Relaxed structures: Ga3AlPAs3

Biaxial strain was applied to Ga3AlPAs3 in the (001) plane. Positive strain is tensile. Indices refer to the conventional cell of the ordered crystal (Pmm2). The atoms and the rest of the lattice relaxed, so that the only stress is the imposed one.

Ga3AlPAs3 (Pmm2), relaxed in LDA (GPAW):
{"group": "Pmm2", "cell": {"a": 3.949, "b": 7.905, "c": 5.572}, "sites": [["Al", "1d", 0.5, 0.5, 0.4864], ["As", "1a", 0, 0, 0.2506], ["As", "2h", 0.5, 0.2543, 0.7494], ["Ga", "1c", 0.5, 0, 0.5051], ["Ga", "2g", 0, 0.2556, 0.004], ["P", "1b", 0, 0.5, 0.251]]}

Ga3AlPAs3 (Pmm2), relaxed in r2SCAN+D4 (our DFT code):
{"group": "Pmm2", "cell": {"a": 3.958, "b": 7.919, "c": 5.588}, "sites": [["Al", "1d", 0.5, 0.5, 0.4867], ["As", "1a", 0, 0, 0.2507], ["As", "2h", 0.5, 0.2539, 0.7497], ["Ga", "1c", 0.5, 0, 0.5049], ["Ga", "2g", 0, 0.2558, 0.0042], ["P", "1b", 0, 0.5, 0.2498]]}

Ga3AlPAs3 (Pmm2), +0.5% biaxial strain in the (001) plane, relaxed in r2SCAN (our DFT code):
{"group": "Pmm2", "cell": {"a": 3.993, "b": 7.989, "c": 5.585}, "sites": [["Al", "1d", 0.5, 0.5, 0.4868], ["As", "1a", 0, 0, 0.2507], ["As", "2h", 0.5, 0.2538, 0.7496], ["Ga", "1c", 0.5, 0, 0.5048], ["Ga", "2g", 0, 0.2559, 0.0042], ["P", "1b", 0, 0.5, 0.25]]}

Ga3AlPAs3 (Pmm2), +0.5% biaxial strain in the (001) plane, relaxed in PBEsol (our DFT code):
{"group": "Pmm2", "cell": {"a": 3.988, "b": 7.979, "c": 5.573}, "sites": [["Al", "1d", 0.5, 0.5, 0.4862], ["As", "1a", 0, 0, 0.2508], ["As", "2h", 0.5, 0.2538, 0.7498], ["Ga", "1c", 0.5, 0, 0.505], ["Ga", "2g", 0, 0.256, 0.0044], ["P", "1b", 0, 0.5, 0.2495]]}

Ga3AlPAs3 (Pmm2), +0.5% biaxial strain in the (001) plane, relaxed in LDA (GPAW):
{"group": "Pmm2", "cell": {"a": 3.969, "b": 7.944, "c": 5.545}, "sites": [["Al", "1d", 0.5, 0.5, 0.4865], ["As", "1a", 0, 0, 0.2506], ["As", "2h", 0.5, 0.2542, 0.7493], ["Ga", "1c", 0.5, 0, 0.505], ["Ga", "2g", 0, 0.2557, 0.0041], ["P", "1b", 0, 0.5, 0.2512]]}

Ga3AlPAs3 (Pmm2), +0.5% biaxial strain in the (001) plane, relaxed in r2SCAN+D4 (our DFT code):
{"group": "Pmm2", "cell": {"a": 3.978, "b": 7.959, "c": 5.563}, "sites": [["Al", "1d", 0.5, 0.5, 0.4867], ["As", "1a", 0, 0, 0.2507], ["As", "2h", 0.5, 0.2538, 0.7497], ["Ga", "1c", 0.5, 0, 0.5049], ["Ga", "2g", 0, 0.2559, 0.0042], ["P", "1b", 0, 0.5, 0.25]]}

Ga3AlPAs3 (Pmm2), +1% biaxial strain in the (001) plane, relaxed in r2SCAN (our DFT code):
{"group": "Pmm2", "cell": {"a": 4.013, "b": 8.029, "c": 5.56}, "sites": [["Al", "1d", 0.5, 0.5, 0.4868], ["As", "1a", 0, 0, 0.2507], ["As", "2h", 0.5, 0.2538, 0.7496], ["Ga", "1c", 0.5, 0, 0.5048], ["Ga", "2g", 0, 0.256, 0.0042], ["P", "1b", 0, 0.5, 0.2502]]}

Ga3AlPAs3 (Pmm2), +1% biaxial strain in the (001) plane, relaxed in PBEsol (our DFT code):
{"group": "Pmm2", "cell": {"a": 4.008, "b": 8.019, "c": 5.547}, "sites": [["Al", "1d", 0.5, 0.5, 0.4863], ["As", "1a", 0, 0, 0.2507], ["As", "2h", 0.5, 0.2537, 0.7498], ["Ga", "1c", 0.5, 0, 0.5049], ["Ga", "2g", 0, 0.2561, 0.0044], ["P", "1b", 0, 0.5, 0.2498]]}

Ga3AlPAs3 (Pmm2), +1% biaxial strain in the (001) plane, relaxed in LDA (GPAW):
{"group": "Pmm2", "cell": {"a": 3.989, "b": 7.984, "c": 5.517}, "sites": [["Al", "1d", 0.5, 0.5, 0.4865], ["As", "1a", 0, 0, 0.2505], ["As", "2h", 0.5, 0.2541, 0.7493], ["Ga", "1c", 0.5, 0, 0.5049], ["Ga", "2g", 0, 0.2557, 0.0041], ["P", "1b", 0, 0.5, 0.2514]]}

Ga3AlPAs3 (Pmm2), +1% biaxial strain in the (001) plane, relaxed in r2SCAN+D4 (our DFT code):
{"group": "Pmm2", "cell": {"a": 3.998, "b": 7.998, "c": 5.537}, "sites": [["Al", "1d", 0.5, 0.5, 0.4867], ["As", "1a", 0, 0, 0.2507], ["As", "2h", 0.5, 0.2538, 0.7496], ["Ga", "1c", 0.5, 0, 0.5048], ["Ga", "2g", 0, 0.2559, 0.0042], ["P", "1b", 0, 0.5, 0.2502]]}

Ga3AlPAs3 (Pmm2), +1.5% biaxial strain in the (001) plane, relaxed in r2SCAN (our DFT code):
{"group": "Pmm2", "cell": {"a": 4.033, "b": 8.069, "c": 5.535}, "sites": [["Al", "1d", 0.5, 0.5, 0.4868], ["As", "1a", 0, 0, 0.2507], ["As", "2h", 0.5, 0.2537, 0.7495], ["Ga", "1c", 0.5, 0, 0.5047], ["Ga", "2g", 0, 0.256, 0.0042], ["P", "1b", 0, 0.5, 0.2504]]}

Ga3AlPAs3 (Pmm2), +1.5% biaxial strain in the (001) plane, relaxed in PBEsol (our DFT code):
{"group": "Pmm2", "cell": {"a": 4.028, "b": 8.059, "c": 5.52}, "sites": [["Al", "1d", 0.5, 0.5, 0.4863], ["As", "1a", 0, 0, 0.2507], ["As", "2h", 0.5, 0.2536, 0.7497], ["Ga", "1c", 0.5, 0, 0.5048], ["Ga", "2g", 0, 0.2562, 0.0044], ["P", "1b", 0, 0.5, 0.25]]}

Ga3AlPAs3 (Pmm2), +1.5% biaxial strain in the (001) plane, relaxed in LDA (GPAW):
{"group": "Pmm2", "cell": {"a": 4.008, "b": 8.023, "c": 5.489}, "sites": [["Al", "1d", 0.5, 0.5, 0.4865], ["As", "1a", 0, 0, 0.2505], ["As", "2h", 0.5, 0.254, 0.7492], ["Ga", "1c", 0.5, 0, 0.5048], ["Ga", "2g", 0, 0.2558, 0.0041], ["P", "1b", 0, 0.5, 0.2516]]}

Ga3AlPAs3 (Pmm2), +1.5% biaxial strain in the (001) plane, relaxed in r2SCAN+D4 (our DFT code):
{"group": "Pmm2", "cell": {"a": 4.017, "b": 8.038, "c": 5.512}, "sites": [["Al", "1d", 0.5, 0.5, 0.4868], ["As", "1a", 0, 0, 0.2506], ["As", "2h", 0.5, 0.2537, 0.7495], ["Ga", "1c", 0.5, 0, 0.5047], ["Ga", "2g", 0, 0.256, 0.0042], ["P", "1b", 0, 0.5, 0.2504]]}

Ga3AlPAs3 (Pmm2), +1.5% biaxial strain in the (001) plane, other dimensions held, relaxed in r2SCAN (our DFT code):
{"group": "Pmm2", "cell": {"a": 4.033, "b": 8.069, "c": 5.61}, "sites": [["Al", "1d", 0.5, 0.5, 0.4869], ["As", "1a", 0, 0, 0.2508], ["As", "2h", 0.5, 0.2538, 0.7496], ["Ga", "1c", 0.5, 0, 0.5047], ["Ga", "2g", 0, 0.256, 0.0041], ["P", "1b", 0, 0.5, 0.2501]]}

Ga3AlPAs3 (Pmm2), +1.5% biaxial strain in the (001) plane, other dimensions held, relaxed in PBEsol (our DFT code):
{"group": "Pmm2", "cell": {"a": 4.028, "b": 8.059, "c": 5.599}, "sites": [["Al", "1d", 0.5, 0.5, 0.4864], ["As", "1a", 0, 0, 0.2508], ["As", "2h", 0.5, 0.2537, 0.7498], ["Ga", "1c", 0.5, 0, 0.5048], ["Ga", "2g", 0, 0.2561, 0.0043], ["P", "1b", 0, 0.5, 0.2497]]}

Ga3AlPAs3 (Pmm2), +1.5% biaxial strain in the (001) plane, other dimensions held, relaxed in LDA (GPAW):
{"group": "Pmm2", "cell": {"a": 4.008, "b": 8.023, "c": 5.572}, "sites": [["Al", "1d", 0.5, 0.5, 0.4866], ["As", "1a", 0, 0, 0.2506], ["As", "2h", 0.5, 0.254, 0.7493], ["Ga", "1c", 0.5, 0, 0.5049], ["Ga", "2g", 0, 0.2557, 0.004], ["P", "1b", 0, 0.5, 0.2512]]}

Ga3AlPAs3 (Pmm2), +1.5% biaxial strain in the (001) plane, other dimensions held, relaxed in r2SCAN+D4 (our DFT code):
{"group": "Pmm2", "cell": {"a": 4.017, "b": 8.038, "c": 5.588}, "sites": [["Al", "1d", 0.5, 0.5, 0.4869], ["As", "1a", 0, 0, 0.2507], ["As", "2h", 0.5, 0.2538, 0.7496], ["Ga", "1c", 0.5, 0, 0.5048], ["Ga", "2g", 0, 0.256, 0.0042], ["P", "1b", 0, 0.5, 0.2501]]}
